Relaxed structures from a DFT study of interstitial F in GeO2 (P42/mnm)

They can include metastable forms and reference structures, such as a clean host or a free molecule. Learned potentials proposed many of the starting structures, and made any amorphous part.

A periodic cell (FGe78O156, charge -1), relaxed in r2SCAN:
235
Lattice="0 13.235 2.8701 -13.235 0 2.8701 8.8233 4.4117 11.4803" pbc="T T T"
O -5.27 0.863 1.435
O -0.864 0.861 1.435
Ge -2.21 2.209 1.427
O -0.864 5.27 1.436
O -7.478 1.348 2.869
O 1.345 1.343 2.866
O -3.069 1.354 2.864
O -10.168 3.056 2.872
O -5.762 3.067 2.872
O -1.353 3.067 2.865
Ge -4.415 4.414 2.872
Ge -0.005 4.41 2.87
O -3.067 5.758 2.868
O 1.339 5.755 2.869
O -1.353 7.474 2.871
Ge -4.418 8.821 2.877
Ge -0.003 8.821 2.872
O -3.074 10.167 2.879
O -1.354 11.882 2.874
O -9.682 0.852 4.304
Ge -11.03 2.2 4.301
Ge -6.623 2.207 4.306
Ge -2.214 2.21 4.302
Ge 2.21 2.196 4.302
O 0.861 3.543 4.296
O -12.378 3.552 4.307
O -7.971 3.552 4.301
O -3.565 3.554 4.305
O -9.69 5.27 4.304
O -5.275 5.279 4.305
O -0.855 5.267 4.302
Ge -11.044 6.616 4.303
Ge -6.628 6.626 4.298
Ge -2.208 6.614 4.304
Ge 2.204 6.619 4.3
O -7.981 7.97 4.299
O -3.562 7.958 4.312
O 0.85 7.963 4.307
O -9.691 9.699 4.293
O -5.27 9.684 4.307
O -0.864 9.68 4.305
Ge -6.616 11.029 4.307
Ge -2.21 11.028 4.311
O -3.554 12.38 4.304
O 0.851 12.378 4.303
O -10.173 3.057 5.736
O -5.775 3.075 5.739
O -1.352 3.068 5.737
O 3.066 3.063 5.734
Ge -8.83 4.406 5.736
Ge -4.426 4.42 5.748
Ge 0.019 4.4 5.732
O -7.481 5.749 5.724
O -3.056 5.74 5.73
O 1.361 5.75 5.729
O -10.207 7.488 5.723
O -5.784 7.49 5.728
O -1.354 7.475 5.736
O 3.046 7.482 5.739
Ge -8.859 8.842 5.725
Ge -0.008 8.823 5.743
O -11.898 10.175 5.737
O -7.477 10.166 5.74
O -3.06 10.164 5.738
O 1.333 10.177 5.74
O -10.179 11.89 5.74
O -5.76 11.89 5.737
O -1.352 11.89 5.744
Ge -8.822 13.227 5.741
Ge -4.416 13.239 5.738
Ge -0.006 13.235 5.74
Ge -4.416 8.824 5.757
O -0.798 5.281 7.142
O -8.083 7.934 7.12
Ge -6.621 2.198 7.175
Ge -2.215 2.211 7.171
O -7.972 3.546 7.17
O -3.589 3.527 7.163
O 0.865 3.542 7.177
O 5.264 3.549 7.176
O -9.684 5.27 7.166
O -5.257 5.319 7.195
O 3.55 5.269 7.172
Ge -6.672 6.647 7.156
Ge -2.185 6.579 7.168
Ge 2.202 6.615 7.174
O -3.563 7.922 7.181
O 0.852 7.963 7.174
O -9.701 9.698 7.175
O -5.228 9.698 7.182
O -0.861 9.683 7.177
O 3.541 9.689 7.17
Ge -11.038 11.031 7.175
Ge -6.598 11.007 7.175
Ge -2.217 11.029 7.182
Ge 2.2 11.028 7.174
O -7.961 12.369 7.172
O -3.554 12.393 7.167
O 0.855 12.379 7.173
O -5.276 14.098 7.174
O -0.861 14.1 7.172
O -6.133 7.763 8.514
O -5.754 3.035 8.592
O -1.348 3.061 8.604
O 3.073 3.066 8.609
Ge -8.82 4.413 8.607
Ge -4.409 4.426 8.621
Ge -0.01 4.418 8.612
Ge 4.421 4.427 8.607
O -2.823 5.527 8.569
O -7.489 5.755 8.595
O 1.35 5.754 8.611
O 5.747 5.79 8.6
O -1.342 7.463 8.595
O 3.044 7.481 8.615
Ge -8.825 8.816 8.605
Ge -0.01 8.821 8.613
Ge 4.395 8.824 8.608
O -7.49 10.174 8.603
O -3.084 10.202 8.594
O 1.34 10.171 8.61
O -10.182 11.894 8.609
O -5.761 11.882 8.612
O -1.347 11.895 8.612
O 3.06 11.887 8.61
Ge -8.82 13.223 8.607
Ge -4.415 13.232 8.608
Ge -0.007 13.236 8.609
Ge 4.411 13.229 8.609
O -7.48 14.578 8.607
O -3.067 14.583 8.603
O 1.348 14.58 8.606
Ge -4.408 8.713 8.658
F -4.422 6.812 9.313
O 0.86 3.551 10.045
O 3.552 5.273 10.045
Ge -6.581 6.641 10.003
Ge -2.249 6.643 10.031
Ge 2.198 6.618 10.045
Ge 6.618 6.628 10.025
O 0.856 7.968 10.045
O 5.272 7.975 10.043
O 3.546 9.686 10.047
Ge -6.61 11.01 10.041
Ge -2.22 11.021 10.045
Ge 2.196 11.031 10.045
O -7.964 12.368 10.045
O -3.551 12.393 10.043
O 0.862 12.385 10.043
O 5.264 12.37 10.046
O -9.681 14.087 10.041
O -5.279 14.083 10.04
O -0.855 14.105 10.041
O 3.548 14.089 10.043
Ge 2.209 15.443 10.045
O -3.566 3.539 10.059
O -5.462 5.047 10.074
O -0.833 5.283 10.061
O -8.019 7.95 10.067
O -5.261 9.658 10.056
O -0.847 9.695 10.056
O -3.198 8.318 10.163
Ge -4.444 4.393 11.483
Ge -0.001 4.417 11.478
Ge 4.412 4.418 11.478
Ge 8.812 4.413 11.481
O -3.111 5.786 11.462
O 1.357 5.758 11.488
O 5.755 5.767 11.474
O -1.291 7.421 11.502
O -5.716 7.468 11.46
O 3.064 7.479 11.48
O 7.478 7.476 11.474
Ge -0.009 8.815 11.485
Ge 4.41 8.825 11.478
Ge -4.362 8.857 11.498
O -7.481 10.169 11.479
O 1.344 10.171 11.482
O 5.755 10.172 11.481
O -3.101 10.285 11.532
O -5.755 11.878 11.479
O -1.336 11.905 11.476
O 3.061 11.888 11.48
Ge -4.413 13.238 11.481
Ge -0.002 13.242 11.476
Ge 4.407 13.234 11.481
O -7.486 14.577 11.482
O -3.067 14.586 11.48
O 1.353 14.581 11.481
O 5.747 14.575 11.48
O -5.287 5.263 12.92
O -0.869 5.255 12.921
Ge -2.204 6.612 12.908
Ge 2.205 6.622 12.917
O -3.531 7.981 12.934
O 0.866 7.975 12.924
O 5.267 7.969 12.914
O -5.277 9.676 12.923
O -0.868 9.684 12.915
O 3.551 9.684 12.916
Ge -6.62 11.027 12.912
Ge 2.199 11.029 12.912
Ge 6.614 11.031 12.914
Ge -2.195 11.067 12.926
O -3.548 12.411 12.931
O 0.857 12.382 12.914
O 5.264 12.374 12.919
O -5.284 14.09 12.915
O -0.859 14.102 12.915
O 3.55 14.093 12.919
O 7.951 14.082 12.925
Ge -6.62 15.447 12.914
Ge -2.212 15.447 12.914
Ge 2.208 15.449 12.913
Ge 6.602 15.427 12.923
O 5.271 16.793 12.915
O -3.071 5.759 14.346
Ge -0.009 8.824 14.349
O 1.34 10.173 14.347
O -5.764 11.888 14.349
O 3.057 11.89 14.346
Ge 0.003 13.245 14.346
O 1.35 14.586 14.349
O -1.351 16.302 14.349
Ge -4.41 8.827 14.355
O -3.07 10.184 14.352
O -1.346 11.901 14.359
Ge -4.421 13.245 14.354
O -3.072 14.59 14.355
O -5.755 16.245 14.38
O 3.067 16.302 14.351
O -3.565 12.378 15.785
Ge -2.217 15.452 15.783
O -3.558 16.798 15.787
O 0.859 16.787 15.784

A periodic cell (FGe78O156, charge -1), relaxed in r2SCAN:
235
Lattice="0 13.235 2.8701 -13.235 0 2.8701 8.8233 4.4117 11.4803" pbc="T T T"
O -5.276 0.864 1.438
O -0.869 0.858 1.45
Ge -2.209 2.21 1.436
O -0.872 5.273 1.436
Ge -13.189 0.051 2.894
O -7.48 1.347 2.873
O -3.068 1.353 2.873
O 1.344 1.369 2.876
O -11.934 1.489 2.932
O -5.762 3.066 2.871
O -1.352 3.07 2.871
Ge -4.417 4.414 2.873
Ge -0.009 4.428 2.877
O -7.468 5.759 2.873
O -3.076 5.756 2.871
O 1.343 5.771 2.878
O -1.347 7.434 2.896
O -5.75 7.477 2.872
Ge -0.032 8.81 2.87
O -9.693 0.864 4.306
Ge -6.624 2.208 4.303
Ge -2.209 2.211 4.305
Ge 2.195 2.21 4.308
Ge -11.016 2.254 4.32
O -12.369 3.599 4.327
O -7.963 3.561 4.308
O -3.559 3.554 4.31
O 0.85 3.56 4.307
O -9.679 5.281 4.308
O -5.274 5.273 4.311
O -0.871 5.265 4.317
Ge -11.032 6.626 4.306
Ge -6.615 6.629 4.306
Ge -2.22 6.609 4.313
Ge 2.199 6.631 4.305
O -7.962 7.966 4.306
O -3.552 7.972 4.307
O 0.854 7.976 4.306
O -9.659 9.7 4.321
O -5.271 9.688 4.307
O -0.875 9.677 4.309
Ge -6.625 11.034 4.307
Ge -2.199 11.045 4.289
O -3.547 12.39 4.304
O 0.881 12.4 4.325
O -5.764 3.067 5.739
O -1.351 3.066 5.741
O 3.039 3.078 5.729
Ge -8.816 4.426 5.74
Ge -4.417 4.411 5.749
Ge -0.002 4.413 5.744
O -7.47 5.765 5.743
O -3.073 5.758 5.749
O 1.339 5.767 5.739
O -10.173 7.482 5.74
O -5.753 7.481 5.743
O -1.352 7.473 5.745
O 3.058 7.479 5.742
Ge -8.827 8.836 5.737
Ge -4.41 8.833 5.74
Ge -0.008 8.827 5.74
O -11.935 10.197 5.726
O -7.465 10.175 5.749
O -3.066 10.183 5.734
O 1.342 10.175 5.735
O -5.759 11.895 5.741
O -1.341 11.892 5.736
Ge -8.839 13.224 5.744
Ge -4.412 13.24 5.739
Ge 0.007 13.243 5.748
O -10.165 3.081 5.755
O -10.121 11.832 5.753
O 5.183 3.535 7.135
Ge -6.624 2.215 7.173
O -3.56 3.549 7.183
O -7.975 3.561 7.174
O 0.853 3.555 7.178
O -9.686 5.288 7.169
O -5.269 5.273 7.182
O -0.863 5.27 7.177
O 3.539 5.285 7.177
Ge -6.613 6.622 7.179
Ge -2.209 6.619 7.181
Ge 2.199 6.62 7.178
O -7.963 7.967 7.173
O -3.552 7.972 7.175
O 0.853 7.969 7.174
O -9.692 9.669 7.183
O -5.269 9.69 7.176
O -0.861 9.686 7.175
O 3.555 9.677 7.174
Ge -11.024 11.029 7.165
Ge -6.619 11.038 7.177
Ge -2.207 11.035 7.168
Ge 2.207 11.025 7.17
O -7.958 12.389 7.184
O -3.554 12.383 7.174
O 0.861 12.38 7.179
O -5.272 14.098 7.177
O -0.861 14.097 7.177
O -5.777 3.076 8.605
O -1.352 3.064 8.605
O 3.051 3.073 8.612
Ge -8.847 4.431 8.601
Ge -4.413 4.412 8.632
Ge -0.008 4.412 8.614
Ge 4.411 4.41 8.608
O -7.472 5.758 8.613
O -3.061 5.757 8.611
O 1.335 5.765 8.612
O 5.751 5.761 8.607
O -5.756 7.479 8.611
O -1.349 7.481 8.613
O 3.055 7.482 8.611
Ge -8.82 8.817 8.611
Ge -4.414 8.831 8.608
Ge -0.003 8.826 8.611
Ge 4.417 8.813 8.607
O -7.477 10.173 8.61
O -3.066 10.18 8.604
O 1.348 10.168 8.606
O -10.166 11.883 8.613
O -5.762 11.893 8.612
O -1.35 11.893 8.606
O 3.065 11.882 8.606
Ge -8.831 13.24 8.61
Ge -4.414 13.239 8.612
Ge -0.002 13.237 8.61
Ge 4.407 13.232 8.608
O -7.482 14.588 8.61
O -3.066 14.583 8.608
O 1.343 14.583 8.611
O 0.848 3.551 10.047
O -0.863 5.273 10.048
O 3.544 5.279 10.043
Ge -6.594 6.597 10.049
Ge 2.2 6.617 10.046
Ge 6.626 6.604 10.044
O -7.959 7.958 10.044
O -3.551 7.986 10.037
O 0.857 7.969 10.044
O 5.272 7.959 10.046
O -5.274 9.69 10.044
O -0.858 9.69 10.042
O 3.555 9.676 10.042
Ge -6.623 11.032 10.046
Ge -2.21 11.035 10.042
Ge 2.212 11.022 10.042
O -7.97 12.379 10.042
O -3.563 12.376 10.042
O 0.866 12.368 10.035
O 5.263 12.371 10.041
O -9.688 14.097 10.046
O -5.274 14.102 10.045
O -0.851 14.093 10.042
O 3.55 14.094 10.036
Ge -2.206 15.439 10.043
Ge 2.207 15.445 10.042
O -3.555 3.514 10.053
O -5.233 5.276 10.062
Ge -2.213 6.625 10.051
Ge -4.382 4.321 11.537
Ge -0.017 4.408 11.485
Ge 4.398 4.417 11.481
O -3.083 5.805 11.463
O 1.34 5.759 11.48
O 5.754 5.763 11.482
O -5.758 7.474 11.484
O -1.345 7.486 11.484
O 3.06 7.476 11.481
O 7.48 7.473 11.483
Ge -4.413 8.825 11.479
Ge -0.004 8.827 11.48
Ge 4.411 8.819 11.48
O -7.479 10.169 11.478
O -3.06 10.169 11.47
O 1.35 10.171 11.477
O 5.75 10.168 11.481
O -5.777 11.901 11.478
O -1.349 11.894 11.476
O 3.067 11.887 11.476
Ge -4.423 13.239 11.484
Ge 0.025 13.223 11.472
Ge 4.412 13.237 11.478
O -7.478 14.575 11.47
O -3.054 14.56 11.466
O 1.367 14.576 11.469
O 5.737 14.581 11.467
O -5.265 5.254 12.928
O -0.847 5.29 12.925
Ge -2.218 6.616 12.922
Ge 2.195 6.619 12.916
O -3.549 7.988 12.914
O 0.864 7.975 12.914
O 5.265 7.963 12.918
O -5.277 9.676 12.911
O -0.852 9.694 12.912
O 3.548 9.68 12.915
Ge -6.62 11.025 12.915
Ge -2.211 11.033 12.909
Ge 2.208 11.033 12.917
Ge 6.615 11.038 12.914
O -3.597 12.33 12.892
O 0.868 12.368 12.92
O 5.264 12.376 12.918
O 7.79 13.901 12.931
O -5.25 14.138 12.934
O -0.78 14.113 12.876
O 3.55 14.094 12.915
Ge -2.182 15.393 12.904
Ge 2.202 15.441 12.916
Ge -6.659 15.464 12.905
Ge 6.63 15.455 12.889
O 5.224 16.779 12.936
Ge 0.003 8.834 14.348
O -5.755 11.865 14.334
O -1.344 11.882 14.342
O -2.784 14.29 14.278
O 5.746 14.611 14.348
O -1.361 16.288 14.337
O 7.524 16.289 14.327
O -6.061 16.523 14.288
O -1.331 7.5 14.351
Ge -4.411 8.831 14.354
O -3.064 10.176 14.351
Ge -4.395 13.244 14.353
Ge -0.013 13.247 14.355
Ge 4.417 13.248 14.351
O 1.354 14.58 14.353
O 3.048 16.307 14.356
F -4.279 15.627 15.062
O -3.569 12.361 15.801
Ge -2.294 15.471 15.757
O 0.854 16.794 15.785
O -3.185 17.196 15.925

A periodic cell (FGe32O64, charge -1), relaxed in r2SCAN:
97
Lattice="0 8.8233 -5.7402 8.8233 0 -5.7402 -8.8233 0 -5.7402" pbc="T T T"
O 0.83 7.99 -15.77
O 1.303 5.806 -14.314
O -1.371 7.472 -14.34
O 3.048 7.493 -14.331
O 0.802 3.502 -12.923
O -0.827 5.311 -12.897
Ge -2.226 6.588 -12.901
Ge 2.177 6.625 -12.903
O -3.558 7.967 -12.894
O 0.843 7.989 -12.895
O 5.25 7.967 -12.891
O 1.329 1.342 -11.456
O 3.015 3.076 -11.465
Ge -0.026 4.42 -11.477
Ge 4.38 4.407 -11.453
O -3.096 5.741 -11.46
O 1.339 5.745 -11.465
O 5.734 5.761 -11.456
O -1.358 7.409 -11.49
O -5.769 7.506 -11.454
O 3.044 7.479 -11.464
O 7.45 7.485 -11.463
Ge -0.048 8.793 -11.467
O -1.395 3.092 -11.438
Ge -4.478 4.429 -11.446
O -0.888 0.875 -10.031
Ge -2.237 2.225 -10.007
Ge 2.183 2.207 -10.022
O 5.206 3.541 -10.04
O -3.596 3.558 -10.013
O 0.828 3.553 -10.035
O -5.297 5.295 -10.015
O -0.879 5.269 -10.026
O 3.526 5.279 -10.019
Ge -6.656 6.632 -10.022
Ge -2.224 6.616 -10.027
Ge 2.187 6.616 -10.03
Ge 6.598 6.613 -10.025
O 0.844 7.95 -10.041
O -3.568 7.958 -10.021
O 5.252 7.963 -10.022
Ge -4.428 0.011 -8.588
Ge -0.033 0.005 -8.596
Ge 4.402 0.008 -8.59
O -3.083 1.356 -8.58
O 1.315 1.353 -8.585
O 5.748 1.356 -8.576
O -5.764 3.056 -8.567
O -1.368 3.072 -8.578
O 3.022 3.068 -8.592
Ge -4.441 4.417 -8.581
Ge -0.017 4.422 -8.596
Ge 4.389 4.399 -8.583
O -3.093 5.754 -8.589
O 1.324 5.777 -8.593
O 5.717 5.766 -8.589
O -1.357 7.43 -8.566
O 3.047 7.494 -8.597
Ge -0.037 8.821 -8.614
O 7.073 3.405 -8.437
O -0.897 0.85 -7.159
O 3.525 0.856 -7.152
Ge -6.628 2.182 -7.153
O 0.859 3.571 -7.168
O -5.292 5.28 -7.151
O -0.878 5.264 -7.155
O 3.507 5.293 -7.155
Ge -2.229 6.605 -7.153
Ge 2.192 6.662 -7.16
O 0.819 7.988 -7.167
O -5.255 0.87 -7.136
Ge -2.231 2.216 -7.131
Ge 2.181 2.202 -7.146
Ge 6.54 2.247 -7.123
O 5.117 3.519 -7.1
O -3.576 3.563 -7.149
O 1.297 5.861 -5.756
Ge -4.398 0.019 -5.711
Ge 4.388 0.002 -5.714
Ge 8.789 0.018 -5.735
O 5.744 1.34 -5.702
O -3.082 1.385 -5.698
O 1.273 1.376 -5.695
O 3.058 3.029 -5.723
O -1.349 3.089 -5.73
Ge 0.029 4.441 -5.732
O -1.101 0.561 -4.325
O -5.283 0.87 -4.278
O 3.549 0.87 -4.292
Ge 2.169 2.236 -4.277
O 1.16 3.874 -4.348
O -0.877 5.256 -4.301
Ge -2.133 2.244 -4.231
F -0.227 2.406 -3.716
Ge -0.048 4.346 -2.882
O 1.466 1.221 -2.84
O -0.872 0.918 -1.444

A periodic cell (FGe78O156, charge -1), relaxed in r2SCAN:
235
Lattice="0 13.235 2.8701 -13.235 0 2.8701 8.8233 4.4117 11.4803" pbc="T T T"
O -5.28 0.858 1.434
O -0.86 0.871 1.43
Ge -2.217 2.217 1.446
O -0.857 5.274 1.44
O -11.884 1.339 2.872
O -7.476 1.339 2.879
O -3.071 1.352 2.872
O 1.35 1.351 2.869
O -5.768 3.062 2.874
O -1.355 3.069 2.877
Ge -8.832 4.413 2.873
Ge -4.421 4.408 2.879
Ge -0.003 4.409 2.868
O -7.487 5.764 2.878
O -3.072 5.754 2.875
O 1.346 5.753 2.87
O -5.768 7.478 2.877
O -1.354 7.469 2.873
Ge -4.418 8.82 2.87
Ge -0.005 8.814 2.871
O -3.071 10.167 2.872
O -9.683 0.852 4.306
Ge -11.03 2.205 4.304
Ge -6.62 2.204 4.307
Ge -2.21 2.203 4.309
Ge 2.214 2.208 4.308
O -12.383 3.549 4.3
O -3.559 3.55 4.311
O 0.858 3.55 4.302
O -7.968 3.551 4.306
O -9.683 5.268 4.311
O -5.279 5.268 4.309
O -0.862 5.264 4.306
Ge -11.031 6.614 4.303
Ge -6.624 6.62 4.314
Ge -2.209 6.612 4.307
Ge 2.201 6.611 4.304
O -7.971 7.966 4.31
O -3.556 7.962 4.303
O 0.852 7.959 4.302
O -9.689 9.682 4.309
O -5.274 9.681 4.304
O -0.865 9.68 4.302
Ge -6.622 11.027 4.304
Ge -2.21 11.033 4.301
O -3.56 12.377 4.304
O 0.851 12.381 4.294
O -10.17 3.064 5.74
O -5.763 3.051 5.741
O -1.348 3.058 5.738
O 3.071 3.069 5.739
Ge -8.82 4.411 5.745
Ge -4.422 4.406 5.743
Ge -0.002 4.404 5.739
O -7.48 5.762 5.746
O -3.073 5.755 5.741
O 1.341 5.753 5.739
O -10.177 7.474 5.74
O -5.758 7.473 5.745
O -1.346 7.464 5.737
O 3.046 7.474 5.733
Ge -8.831 8.824 5.745
Ge -4.41 8.825 5.736
Ge -0.007 8.819 5.738
O -11.895 10.166 5.74
O -7.478 10.167 5.741
O -3.064 10.181 5.733
O 1.336 10.172 5.736
O -10.177 11.883 5.739
O -5.763 11.884 5.74
O -1.342 11.898 5.727
Ge -8.818 13.22 5.746
Ge -4.421 13.239 5.737
Ge 0.006 13.242 5.731
Ge -6.631 2.175 7.168
O 0.859 3.55 7.173
O 5.268 3.542 7.174
O -7.96 3.551 7.178
O -3.546 3.551 7.171
O -0.873 5.25 7.171
O -9.682 5.269 7.175
O -5.283 5.253 7.173
O 3.554 5.268 7.178
Ge -6.622 6.62 7.195
Ge -2.208 6.604 7.178
Ge 2.203 6.614 7.174
O -7.972 7.968 7.171
O -3.528 7.976 7.159
O 0.863 7.969 7.164
O -9.691 9.682 7.178
O -5.263 9.68 7.167
O -0.865 9.679 7.172
O 3.543 9.683 7.178
Ge -11.041 11.028 7.173
Ge -6.615 11.017 7.176
Ge 2.202 11.023 7.174
Ge -2.192 11.054 7.163
O -7.967 12.364 7.179
O -3.546 12.398 7.159
O 0.859 12.379 7.167
O -5.278 14.089 7.176
O -0.857 14.097 7.168
O -5.741 2.976 8.572
O -1.343 3.054 8.608
O 3.068 3.066 8.611
Ge -8.8 4.433 8.614
Ge -4.436 4.371 8.605
Ge 0 4.409 8.61
Ge 4.425 4.421 8.608
O -7.479 5.793 8.627
O -3.108 5.781 8.629
O 1.349 5.752 8.607
O 5.771 5.766 8.622
O -1.293 7.428 8.584
O -5.739 7.492 8.598
O 3.041 7.479 8.608
Ge -8.831 8.814 8.615
Ge -4.359 8.843 8.599
Ge -0.001 8.818 8.604
Ge 4.413 8.81 8.618
O -7.479 10.164 8.61
O 1.336 10.177 8.607
O -3.087 10.257 8.567
O -10.18 11.885 8.606
O -5.756 11.871 8.609
O -1.336 11.897 8.611
O 3.052 11.892 8.607
Ge -8.832 13.224 8.611
Ge -4.411 13.223 8.606
Ge 0.001 13.235 8.606
Ge 4.408 13.222 8.612
O -7.488 14.572 8.603
O -3.067 14.58 8.611
O 1.349 14.585 8.608
O -3.547 3.53 10.035
O 0.857 3.546 10.046
O -5.496 4.955 9.998
O -0.846 5.271 10.031
O 3.554 5.274 10.048
Ge -2.216 6.643 10.046
Ge 2.197 6.618 10.049
O -8.003 7.949 10.031
O 0.855 7.967 10.047
O -3.225 8.274 9.974
O -5.262 9.659 10.031
O -0.848 9.688 10.037
O 3.529 9.699 10.046
Ge -6.618 11.01 10.048
Ge -2.215 11.016 10.048
Ge 2.196 11.032 10.045
O -7.97 12.365 10.042
O -3.547 12.38 10.045
O 0.862 12.384 10.045
O 5.263 12.364 10.05
O -9.684 14.088 10.044
O -5.281 14.065 10.032
O -0.853 14.098 10.041
O 3.546 14.085 10.046
Ge -2.204 15.434 10.045
Ge 2.213 15.444 10.043
Ge -6.519 6.652 10.101
Ge 6.562 6.658 10.074
O 5.127 7.92 10.11
F -4.618 6.8 10.632
Ge -4.427 4.406 11.457
Ge -0.012 4.41 11.477
Ge 4.404 4.409 11.48
O -2.914 5.621 11.491
O 1.34 5.749 11.481
O 5.756 5.749 11.498
O -1.323 7.458 11.498
O 3.017 7.486 11.502
O 7.449 7.499 11.504
Ge -4.437 8.745 11.451
Ge -0.006 8.823 11.482
Ge 4.363 8.84 11.498
O -7.494 10.178 11.49
O -3.083 10.2 11.498
O 1.337 10.175 11.487
O 5.752 10.159 11.484
O -5.765 11.88 11.475
O -1.344 11.892 11.479
O 3.055 11.889 11.487
O 7.463 11.891 11.49
Ge -4.417 13.226 11.477
Ge -0.004 13.235 11.478
Ge 4.407 13.228 11.479
O -7.492 14.565 11.481
O -3.066 14.574 11.476
O 1.347 14.582 11.478
O 5.747 14.572 11.48
O -6.148 7.826 11.64
O -5.262 5.319 12.887
O -0.829 5.266 12.937
Ge -2.195 6.591 12.914
Ge 2.187 6.613 12.921
O -3.584 7.918 12.896
O 0.851 7.968 12.926
O 5.245 7.965 12.926
O -5.215 9.736 12.928
O -0.862 9.685 12.916
O 3.535 9.693 12.935
Ge -6.609 11.014 12.92
Ge -2.219 11.03 12.911
Ge 2.19 11.037 12.922
Ge 6.611 11.022 12.917
O -3.555 12.386 12.923
O 0.853 12.382 12.92
O 5.261 12.369 12.919
O -5.28 14.077 12.915
O -0.861 14.094 12.916
O 3.548 14.091 12.917
O 7.956 14.076 12.924
Ge -6.618 15.436 12.913
Ge -2.208 15.436 12.915
Ge 2.203 15.44 12.913
Ge 6.608 15.426 12.916
O 5.266 16.785 12.916
Ge -4.426 4.426 14.334
Ge -4.418 8.829 14.34
O 3.062 16.295 14.35
O 7.465 16.307 14.346
O -1.357 7.477 14.351
O -3.052 10.155 14.356
O -1.351 11.888 14.35
Ge -4.419 13.231 14.353
Ge -0.008 13.236 14.354
O -3.068 14.578 14.354
O 1.345 14.578 14.351
O -5.748 16.242 14.374
O -1.348 16.29 14.354
O -3.557 12.368 15.787
Ge -2.22 15.443 15.785
O -3.577 16.779 15.785
O 0.859 16.779 15.784

A periodic cell (FGe32O64, charge +2, net moment 1 μB), relaxed in HSE06:
97
Lattice="0 8.8233 -5.7402 8.8233 0 -5.7402 -8.8233 0 -5.7402" pbc="T T T"
O 0.862 7.99 -15.814
O -1.315 7.446 -14.347
O 1.069 3.635 -12.972
Ge 2.288 6.662 -12.96
O -0.765 5.227 -12.889
Ge -2.161 6.608 -12.902
O -3.532 7.943 -12.902
O 5.292 7.929 -12.936
O 0.911 7.979 -12.93
O -0.361 2.889 -11.483
O -1.658 3.097 -11.482
Ge 0.27 4.634 -11.48
O -3.003 5.73 -11.481
O 1.487 5.867 -11.481
O -1.288 7.445 -11.481
O -5.75 7.462 -11.481
O 3.121 7.473 -11.481
Ge -4.368 8.803 -11.48
Ge 0.045 8.813 -11.48
Ge 4.417 8.772 -11.481
O -0.874 0.842 -10.077
O -0.765 5.226 -10.072
O -5.227 5.26 -10.054
Ge -6.598 6.596 -10.064
Ge -2.161 6.608 -10.059
O -3.532 7.942 -10.059
Ge -2.344 2.078 -9.964
Ge 2.362 2.259 -9.966
O -3.551 3.513 -10.048
O 5.299 3.544 -10.042
O 1.07 3.635 -9.989
O 3.596 5.261 -10.036
Ge 6.625 6.568 -10.02
Ge 2.289 6.662 -10.001
O 5.292 7.929 -10.026
O 0.912 7.979 -10.031
O -5.667 3.048 -8.668
O -1.337 3.006 -8.651
Ge 0.034 0.001 -8.618
O 1.39 1.372 -8.641
O 3.156 3.048 -8.553
Ge -8.78 4.385 -8.618
Ge -4.365 4.418 -8.62
Ge 0.043 4.385 -8.603
Ge 4.459 4.418 -8.602
O -3.008 5.726 -8.642
O 5.816 5.725 -8.579
O -7.439 5.787 -8.622
O 1.384 5.786 -8.599
O -1.315 7.446 -8.614
O -5.729 7.471 -8.65
O 3.094 7.472 -8.571
Ge -4.4 8.774 -8.625
Ge 4.423 8.774 -8.597
O -3.075 1.293 -8.543
Ge 6.479 2.077 -7.258
Ge -6.461 2.259 -7.255
O -5.253 0.838 -7.159
O -0.815 0.842 -7.182
O 3.579 0.819 -7.191
Ge -2.156 2.202 -7.159
Ge 2.237 2.179 -7.159
O -3.524 3.544 -7.179
O 0.887 3.538 -7.175
O 5.272 3.512 -7.174
O -0.834 5.232 -7.186
O -5.227 5.261 -7.185
O 3.596 5.26 -7.168
Ge -2.199 6.568 -7.201
Ge 2.226 6.596 -7.158
O 0.861 7.991 -7.147
F -7.393 1.319 -5.74
O -3.02 1.341 -5.74
O 1.378 1.333 -5.741
O 5.727 1.27 -5.741
O -5.718 3.025 -5.741
O -1.308 3.048 -5.74
O 3.088 3.038 -5.74
Ge -4.352 4.417 -5.74
Ge 0.032 4.393 -5.74
Ge 4.424 4.402 -5.741
O -3.035 5.733 -5.741
O 1.362 5.755 -5.741
O -1.371 7.396 -5.741
Ge -0.124 8.679 -5.74
O -5.253 0.839 -4.322
O -0.816 0.842 -4.3
O 3.579 0.819 -4.291
Ge -2.156 2.202 -4.322
Ge 2.237 2.179 -4.322
O 0.888 3.538 -4.306
O -0.834 5.232 -4.295
Ge 0.033 0.001 -2.864
O -3.075 1.292 -2.938
O 1.39 1.372 -2.84
O -1.336 3.006 -2.83
O -0.873 0.841 -1.405
